Relaxed structures: Zn4S3Te

In Zn4S3Te, one Te atom in 4 was replaced by P, Se or Bi. All runs used one cell of 32 atoms, in which the atoms and the lattice relaxed.

Zn4S3Te (Amm2), relaxed in r2SCAN+D3(BJ):
{"group": "Amm2", "cell": {"a": 3.926, "b": 7.857, "c": 11.073}, "sites": [["S", "2b", 0.5, 0, 0.8748], ["S", "4d", 0, 0.2477, 0.1252], ["Te", "2b", 0.5, 0, 0.3741], ["Zn", "2a", 0, 0, 0.5184], ["Zn", "2a", 0, 0, 0.9979], ["Zn", "4e", 0.5, 0.2333, 0.7421]]}

P substituting for Te in Zn4S3Te (Amm2), 1 in 4, relaxed in r2SCAN:
{"group": "Imm2", "cell": {"a": 7.854, "b": 15.357, "c": 11.207}, "sites": [["P", "2b", 0, 0.5, 0.631], ["S", "2a", 0, 0, 0.1278], ["S", "2b", 0, 0.5, 0.1259], ["S", "4d", 0, 0.2501, 0.1265], ["S", "8e", 0.2455, 0.3762, 0.8728], ["S", "8e", 0.249, 0.376, 0.3792], ["Te", "2a", 0, 0, 0.6266], ["Te", "4d", 0, 0.2516, 0.6256], ["Zn", "4c", 0.2319, 0.5, 0.2585], ["Zn", "4c", 0.2444, 0.5, 0.7427], ["Zn", "4d", 0, 0.1231, 0.0029], ["Zn", "4d", 0, 0.1252, 0.4734], ["Zn", "4d", 0, 0.3745, 0.0007], ["Zn", "4d", 0, 0.3905, 0.4921], ["Zn", "8e", 0.2323, 0.2513, 0.259]]}

P substituting for Te in Zn4S3Te (Amm2), 1 in 4, relaxed in PBEsol:
{"group": "Imm2", "cell": {"a": 7.804, "b": 15.237, "c": 11.137}, "sites": [["P", "2b", 0, 0.5, 0.6315], ["S", "2a", 0, 0, 0.1281], ["S", "2b", 0, 0.5, 0.126], ["S", "4d", 0, 0.25, 0.1265], ["S", "8e", 0.245, 0.3764, 0.8727], ["S", "8e", 0.2494, 0.3759, 0.3794], ["Te", "2a", 0, 0, 0.6269], ["Te", "4d", 0, 0.2515, 0.6256], ["Zn", "4c", 0.2316, 0.5, 0.2586], ["Zn", "4c", 0.2452, 0.5, 0.7428], ["Zn", "4d", 0, 0.1231, 0.0028], ["Zn", "4d", 0, 0.1252, 0.473], ["Zn", "4d", 0, 0.3745, 0.0008], ["Zn", "4d", 0, 0.3907, 0.4917], ["Zn", "8e", 0.2322, 0.2513, 0.2589]]}

P substituting for Te in Zn4S3Te (Amm2), 1 in 4, relaxed in r2SCAN+D3(BJ):
{"group": "Imm2", "cell": {"a": 7.812, "b": 15.262, "c": 11.152}, "sites": [["P", "2b", 0, 0.5, 0.6312], ["S", "2a", 0, 0, 0.1281], ["S", "2b", 0, 0.5, 0.1259], ["S", "4d", 0, 0.2501, 0.1264], ["S", "8e", 0.2451, 0.3763, 0.8728], ["S", "8e", 0.2493, 0.3759, 0.3793], ["Te", "2a", 0, 0, 0.6267], ["Te", "4d", 0, 0.2516, 0.6255], ["Zn", "4c", 0.2318, 0.5, 0.2585], ["Zn", "4c", 0.2447, 0.5, 0.7428], ["Zn", "4d", 0, 0.1231, 0.0029], ["Zn", "4d", 0, 0.1252, 0.4732], ["Zn", "4d", 0, 0.3745, 0.0007], ["Zn", "4d", 0, 0.3907, 0.4919], ["Zn", "8e", 0.2322, 0.2513, 0.259]]}

Se substituting for Te in Zn4S3Te (Amm2), 1 in 4, relaxed in r2SCAN:
{"group": "Imm2", "cell": {"a": 7.855, "b": 15.7, "c": 11.077}, "sites": [["S", "2a", 0, 0, 0.1252], ["S", "2b", 0, 0.5, 0.1248], ["S", "4d", 0, 0.2507, 0.1252], ["S", "8e", 0.2458, 0.3757, 0.8713], ["S", "8e", 0.2491, 0.3764, 0.3783], ["Se", "2b", 0, 0.5, 0.6273], ["Te", "2a", 0, 0, 0.6246], ["Te", "4d", 0, 0.2496, 0.6255], ["Zn", "4c", 0.2335, 0.5, 0.258], ["Zn", "4c", 0.2435, 0, 0.2509], ["Zn", "4d", 0, 0.1247, 0.4777], ["Zn", "4d", 0, 0.1248, 0.0022], ["Zn", "4d", 0, 0.3752, 0.0009], ["Zn", "4d", 0, 0.3811, 0.4916], ["Zn", "8e", 0.233, 0.2519, 0.2589]]}

Se substituting for Te in Zn4S3Te (Amm2), 1 in 4, relaxed in PBEsol:
{"group": "Imm2", "cell": {"a": 7.805, "b": 15.594, "c": 11.006}, "sites": [["S", "2a", 0, 0, 0.1251], ["S", "2b", 0, 0.5, 0.1247], ["S", "4d", 0, 0.2506, 0.1251], ["S", "8e", 0.2453, 0.3757, 0.8713], ["S", "8e", 0.2494, 0.3764, 0.3784], ["Se", "2b", 0, 0.5, 0.6275], ["Te", "2a", 0, 0, 0.6247], ["Te", "4d", 0, 0.2494, 0.6255], ["Zn", "4c", 0.2332, 0.5, 0.2581], ["Zn", "4c", 0.2432, 0, 0.251], ["Zn", "4d", 0, 0.1246, 0.4772], ["Zn", "4d", 0, 0.1248, 0.0023], ["Zn", "4d", 0, 0.3751, 0.001], ["Zn", "4d", 0, 0.3811, 0.4915], ["Zn", "8e", 0.2327, 0.252, 0.259]]}

Se substituting for Te in Zn4S3Te (Amm2), 1 in 4, relaxed in r2SCAN+D3(BJ):
{"group": "Imm2", "cell": {"a": 7.813, "b": 15.615, "c": 11.015}, "sites": [["S", "2a", 0, 0, 0.1251], ["S", "2b", 0, 0.5, 0.1247], ["S", "4d", 0, 0.2507, 0.1251], ["S", "8e", 0.2454, 0.3757, 0.8712], ["S", "8e", 0.2494, 0.3764, 0.3784], ["Se", "2b", 0, 0.5, 0.6275], ["Te", "2a", 0, 0, 0.6246], ["Te", "4d", 0, 0.2495, 0.6255], ["Zn", "4c", 0.2334, 0.5, 0.2581], ["Zn", "4c", 0.2434, 0, 0.2509], ["Zn", "4d", 0, 0.1247, 0.4773], ["Zn", "4d", 0, 0.1248, 0.0023], ["Zn", "4d", 0, 0.3752, 0.0009], ["Zn", "4d", 0, 0.3811, 0.4916], ["Zn", "8e", 0.2328, 0.252, 0.259]]}

Bi substituting for Te in Zn4S3Te (Amm2), 1 in 4, spin-polarized, relaxed in r2SCAN:
{"group": "Imm2", "cell": {"a": 7.947, "b": 15.515, "c": 11.304}, "sites": [["Bi", "2a", 0, 0, 0.3657], ["S", "2a", 0, 0, 0.8738], ["S", "2b", 0, 0.5, 0.8733], ["S", "4d", 0, 0.251, 0.8732], ["S", "8e", 0.244, 0.3744, 0.1289], ["S", "8e", 0.249, 0.3739, 0.6195], ["Te", "2b", 0, 0.5, 0.3753], ["Te", "4d", 0, 0.2397, 0.3737], ["Zn", "4c", 0.2298, 0.5, 0.7391], ["Zn", "4c", 0.2353, 0, 0.7457], ["Zn", "4d", 0, 0.1182, 0.5324], ["Zn", "4d", 0, 0.1257, 0.9974], ["Zn", "4d", 0, 0.37, 0.5139], ["Zn", "4d", 0, 0.3761, 0.9973], ["Zn", "8e", 0.2338, 0.2524, 0.7432]]}

Bi substituting for Te in Zn4S3Te (Amm2), 1 in 4, spin-polarized, relaxed in PBEsol (doubtful):
{"group": "Imm2", "cell": {"a": 7.894, "b": 15.357, "c": 11.25}, "sites": [["Bi", "2b", 0, 0.5, 0.6348], ["S", "2a", 0, 0, 0.1267], ["S", "2b", 0, 0.5, 0.1263], ["S", "4d", 0, 0.2491, 0.1268], ["S", "8e", 0.2433, 0.1258, 0.8711], ["S", "8e", 0.2493, 0.126, 0.3808], ["Te", "2a", 0, 0, 0.625], ["Te", "4d", 0, 0.2611, 0.6264], ["Zn", "4c", 0.2288, 0, 0.2609], ["Zn", "4c", 0.2349, 0.5, 0.2545], ["Zn", "4d", 0, 0.124, 0.0025], ["Zn", "4d", 0, 0.1304, 0.486], ["Zn", "4d", 0, 0.3743, 0.0025], ["Zn", "4d", 0, 0.3828, 0.4669], ["Zn", "8e", 0.2334, 0.2475, 0.2566]]}

Bi substituting for Te in Zn4S3Te (Amm2), 1 in 4, spin-polarized, relaxed in r2SCAN+D3(BJ):
{"group": "Imm2", "cell": {"a": 7.904, "b": 15.416, "c": 11.244}, "sites": [["Bi", "2a", 0, 0, 0.3653], ["S", "2a", 0, 0, 0.8738], ["S", "2b", 0, 0.5, 0.8732], ["S", "4d", 0, 0.2509, 0.8732], ["S", "8e", 0.2433, 0.3744, 0.1288], ["S", "8e", 0.2494, 0.3739, 0.6193], ["Te", "2b", 0, 0.5, 0.3753], ["Te", "4d", 0, 0.2393, 0.3738], ["Zn", "4c", 0.2291, 0.5, 0.7389], ["Zn", "4c", 0.2353, 0, 0.7457], ["Zn", "4d", 0, 0.1177, 0.533], ["Zn", "4d", 0, 0.1257, 0.9975], ["Zn", "4d", 0, 0.3698, 0.514], ["Zn", "4d", 0, 0.3761, 0.9973], ["Zn", "8e", 0.2336, 0.2524, 0.7433]]}
